Relaxed structures: LaNiC2

In LaNiC2, every La atom was replaced by Ca, Sc or Y. Each began in the structure of LaNiC2, and the atoms and the lattice relaxed within its symmetry.

LaNiC2 (Amm2), relaxed in r2SCAN (VASP):
{"group": "Amm2", "cell": {"a": 4.002, "b": 4.541, "c": 6.12}, "sites": [["C", "4e", 0.5, 0.1495, 0.301], ["La", "2a", 0, 0, 0.9996], ["Ni", "2b", 0.5, 0, 0.6113]]}

LaNiC2 (Amm2), relaxed in SG4 (VASP):
{"group": "Amm2", "cell": {"a": 3.93, "b": 4.525, "c": 6.04}, "sites": [["C", "4e", 0.5, 0.1507, 0.3007], ["La", "2a", 0, 0, 0.0001], ["Ni", "2b", 0.5, 0, 0.6114]]}

LaNiC2 (Amm2), relaxed in LDA (GPAW):
{"group": "Amm2", "cell": {"a": 3.932, "b": 4.491, "c": 5.978}, "sites": [["C", "4e", 0.5, 0.1511, 0.3006], ["La", "2a", 0, 0, 0.0002], ["Ni", "2b", 0.5, 0, 0.6113]]}

LaNiC2 (Amm2), relaxed in vdW-DF-C09 (SIESTA):
{"group": "Amm2", "cell": {"a": 3.929, "b": 4.557, "c": 6.072}, "sites": [["C", "4e", 0.5, 0.1533, 0.3011], ["La", "2a", 0, 0, 0.0008], ["Ni", "2b", 0.5, 0, 0.6098]]}

CaNiC2 (Amm2), relaxed in r2SCAN (VASP):
{"group": "Amm2", "cell": {"a": 3.68, "b": 4.524, "c": 6.011}, "sites": [["C", "4e", 0.5, 0.1468, 0.3032], ["Ca", "2a", 0, 0, 0.9929], ["Ni", "2b", 0.5, 0, 0.6135]]}

CaNiC2 (Amm2), relaxed in PBEsol (VASP):
{"group": "Amm2", "cell": {"a": 3.644, "b": 4.511, "c": 5.947}, "sites": [["C", "4e", 0.5, 0.1479, 0.3022], ["Ca", "2a", 0, 0, 0.9934], ["Ni", "2b", 0.5, 0, 0.6149]]}

CaNiC2 (Amm2), relaxed in SG4 (VASP):
{"group": "Amm2", "cell": {"a": 3.637, "b": 4.508, "c": 5.95}, "sites": [["C", "4e", 0.5, 0.1477, 0.3022], ["Ca", "2a", 0, 0, 0.9936], ["Ni", "2b", 0.5, 0, 0.6148]]}

CaNiC2 (Amm2), relaxed in LDA (GPAW):
{"group": "Amm2", "cell": {"a": 3.597, "b": 4.468, "c": 5.88}, "sites": [["C", "4e", 0.5, 0.1484, 0.3022], ["Ca", "2a", 0, 0, 0.9936], ["Ni", "2b", 0.5, 0, 0.6148]]}

CaNiC2 (Amm2), relaxed in vdW-DF-C09 (SIESTA):
{"group": "Amm2", "cell": {"a": 3.625, "b": 4.543, "c": 5.967}, "sites": [["C", "4e", 0.5, 0.1502, 0.3021], ["Ca", "2a", 0, 0, 0.9953], ["Ni", "2b", 0.5, 0, 0.6134]]}

ScNiC2 (Amm2), relaxed in PBEsol (VASP):
{"group": "Amm2", "cell": {"a": 3.228, "b": 4.433, "c": 5.795}, "sites": [["C", "4e", 0.5, 0.1546, 0.2996], ["Ni", "2b", 0.5, 0, 0.6123], ["Sc", "2a", 0, 0, 0.0012]]}

ScNiC2 (Amm2), relaxed in SG4 (VASP):
{"group": "Amm2", "cell": {"a": 3.219, "b": 4.429, "c": 5.799}, "sites": [["C", "4e", 0.5, 0.1545, 0.2997], ["Ni", "2b", 0.5, 0, 0.6122], ["Sc", "2a", 0, 0, 0.0012]]}

ScNiC2 (Amm2), relaxed in LDA (GPAW):
{"group": "Amm2", "cell": {"a": 3.185, "b": 4.394, "c": 5.738}, "sites": [["C", "4e", 0.5, 0.155, 0.2996], ["Ni", "2b", 0.5, 0, 0.6121], ["Sc", "2a", 0, 0, 0.0014]]}

ScNiC2 (Amm2), relaxed in vdW-DF-C09 (SIESTA):
{"group": "Amm2", "cell": {"a": 3.202, "b": 4.456, "c": 5.816}, "sites": [["C", "4e", 0.5, 0.1568, 0.2995], ["Ni", "2b", 0.5, 0, 0.6109], ["Sc", "2a", 0, 0, 0.0028]]}

YNiC2 (Amm2), relaxed in r2SCAN (VASP):
{"group": "Amm2", "cell": {"a": 3.611, "b": 4.489, "c": 5.984}, "sites": [["C", "4e", 0.5, 0.1523, 0.3005], ["Ni", "2b", 0.5, 0, 0.6112], ["Y", "2a", 0, 0, 0.0005]]}

YNiC2 (Amm2), relaxed in SG4 (VASP):
{"group": "Amm2", "cell": {"a": 3.547, "b": 4.481, "c": 5.93}, "sites": [["C", "4e", 0.5, 0.1531, 0.3003], ["Ni", "2b", 0.5, 0, 0.6115], ["Y", "2a", 0, 0, 0.0007]]}

YNiC2 (Amm2), relaxed in LDA (GPAW):
{"group": "Amm2", "cell": {"a": 3.52, "b": 4.446, "c": 5.872}, "sites": [["C", "4e", 0.5, 0.1536, 0.3003], ["Ni", "2b", 0.5, 0, 0.6113], ["Y", "2a", 0, 0, 0.0009]]}

YNiC2 (Amm2), relaxed in vdW-DF-C09 (SIESTA):
{"group": "Amm2", "cell": {"a": 3.539, "b": 4.506, "c": 5.958}, "sites": [["C", "4e", 0.5, 0.1555, 0.3006], ["Ni", "2b", 0.5, 0, 0.6101], ["Y", "2a", 0, 0, 0.0015]]}

ScNiC2 (Amm2), held on the lattice of LaNiC2, relaxed in r2SCAN (VASP):
{"group": "Amm2", "cell": {"a": 4.003, "b": 4.541, "c": 6.12}, "sites": [["C", "4e", 0.5, 0.1489, 0.2979], ["Ni", "2b", 0.5, 0, 0.6174], ["Sc", "2a", 0, 0, 0.9996]]}

ScNiC2 (Amm2), held on the lattice of LaNiC2, relaxed in PBEsol (VASP):
{"group": "Amm2", "cell": {"a": 3.943, "b": 4.53, "c": 6.043}, "sites": [["C", "4e", 0.5, 0.1501, 0.2975], ["Ni", "2b", 0.5, 0, 0.6178], ["Sc", "2a", 0, 0, 0]]}

ScNiC2 (Amm2), held on the lattice of LaNiC2, relaxed in SG4 (VASP):
{"group": "Amm2", "cell": {"a": 3.93, "b": 4.525, "c": 6.04}, "sites": [["C", "4e", 0.5, 0.15, 0.2975], ["Ni", "2b", 0.5, 0, 0.6176], ["Sc", "2a", 0, 0, 0.0002]]}

ScNiC2 (Amm2), held on the lattice of LaNiC2, relaxed in LDA (GPAW):
{"group": "Amm2", "cell": {"a": 3.932, "b": 4.491, "c": 5.979}, "sites": [["C", "4e", 0.5, 0.1505, 0.2975], ["Ni", "2b", 0.5, 0, 0.6176], ["Sc", "2a", 0, 0, 0.0003]]}

ScNiC2 (Amm2), held on the lattice of LaNiC2, relaxed in vdW-DF-C09 (SIESTA):
{"group": "Amm2", "cell": {"a": 3.929, "b": 4.557, "c": 6.072}, "sites": [["C", "4e", 0.5, 0.1529, 0.2973], ["Ni", "2b", 0.5, 0, 0.6149], ["Sc", "2a", 0, 0, 0.0033]]}
